Crystal record: Sn5S4Se (R-3m)

This crystal was modelled from Pb5S4Se (R-3m; itself made from PbS by substitution) by replacing Pb by Sn.

Our DFT code relaxed the cell in r2SCAN, with our DFT code's soft PAW datasets, plane waves to 500 eV, Gaussian smearing of 0.02 eV. A copy was also relaxed with PBEsol (our DFT code), the machine-learned potential PET-OMAD-S and r2SCAN+rVV10 (our DFT code).

Computing times, on virtual CPUs of a shared AMD EPYC server
Method | k-points | One run
r2SCAN (our DFT code) | 7×7×7 | 2.4 min on 1 CPU
r2SCAN (VASP) | 7×7×7 | not given
PBEsol (our DFT code) | 7×7×7 | 59 s on 1 CPU
r2SCAN+rVV10 (our DFT code) | 7×7×7 | 70 s on 1 CPU
HSE06 (our DFT code) | 4×4×4 | 79 s on 2 CPUs
HISS+SOC (our DFT code) | 4×4×4 | 2.6 min on 16 CPUs
PET-OMAD-S | n/a | under 1 s on 1 CPU
One run is the wall time to compute the 10-atom cell from scratch, at fixed geometry with those k-points, plus any analysis of its bands, orbitals and charges, which differs between methods. Semilocal runs correct the energies, forces and stresses of HSE06 (our DFT code) and HISS+SOC (our DFT code) for a coarse k-mesh, and a single run's time leaves them out.

A machine-learned potential finds that this structure, once disturbed, distorts and gains at least 8 meV per atom. The formation energy's elemental references include the S8 molecule.

Trigonal, R-3m (No. 166, hexagonal axes), with a = 4.138 Å, c = 50.638 Å
S 6c (0, 0, 0.0984), 6c (0, 0, 0.3005)
Se 3b (0, 0, 1/2)
Sn 6c (0, 0, 0.2021), 6c (0, 0, 0.3990), 3a (0, 0, 0)

Property | r2SCAN | PBEsol | PET-OMAD-S | r2SCAN+rVV10
Formation energy (eV/atom) | −0.410 | −0.466 | −0.458 | −0.479
Volume per atom (Å³) | 25.03 | 24.16 | 24.13 | 24.64
Bulk modulus (GPa) | n/a | 60 | 59 | n/a
Shear modulus (GPa) | n/a | 31 | 25 | n/a
Debye temperature from elasticity (K) | n/a | 272 | 244 | n/a
Highest TO phonon at Γ (cm⁻¹) | 224 | 224 | 212 | n/a

It has no band gap in r2SCAN.

The polar vibrations of monochalcogenides of Ge, Sn or Pb are sensitive to the pseudopotential, the basis and, with a narrow gap or none, the k-mesh. Under one functional, two programs can differ on them by tens of cm⁻¹, and even on whether the cell is stable, so a difference between methods needn't come from the functional. At 0 K, r2SCAN finds it unstable, with imaginary vibration at the zone centre (down to 71i cm⁻¹), though PBEsol finds no imaginary vibration at the zone centre.